Crystal record: Pt2SbCl (P-4m2)

This crystal was derived from Pt2AsCl (P-4m2; itself made from PtS by substitution) by replacing As by Sb.

Method
GPAW relaxed the cell in PBEsol, with GPAW's PBE PAW data sets, plane waves to 550 eV, Gaussian smearing of 0.1 eV. A copy was also relaxed with the machine-learned potential PET-MAD-S 1.6.

Computing times, on virtual CPUs of a shared server
Method | k-points | One run
PBEsol (GPAW) | 10×10×5 | 80 s on 2 CPUs
SCAN (GPAW) | 10×10×5 | 2.2 min on 4 CPUs
PET-MAD-S 1.6 | n/a | under 1 s on 1 CPU
One run is the wall time to compute the 4-atom cell from scratch, at fixed geometry with those k-points, plus any analysis of its bands, orbitals and charges, which differs between methods.

A machine-learned potential finds that this structure, once disturbed, distorts and gains at least 7 meV per atom.

Properties
Method | Formation energy (eV/atom) | Volume per atom (Å³) | Bulk modulus (GPa) | Highest TO phonon at Γ (cm⁻¹)
PBEsol | −0.109 | 22.06 | n/a | 274
PET-MAD-S 1.6 | −0.182 | 22.74 | 77 | 265

It has no band gap in PBEsol.

Stability
At 0 K, PBEsol finds no imaginary vibration at the zone centre, though PET-MAD-S 1.6 finds it unstable, with imaginary vibration in a supercell of 16 atoms (down to 37i cm⁻¹).

Structure
The crystal is tetragonal (P-4m2). Its primitive cell in POSCAR format:
Pt2SbCl
1.0
0 0 3.5008
3.5008 0 0
0 7.2014 0
Cl Sb Pt
1 1 2
Direct
0 0 0.5
0 0 0
0.5 0 0.7524
0 0.5 0.2476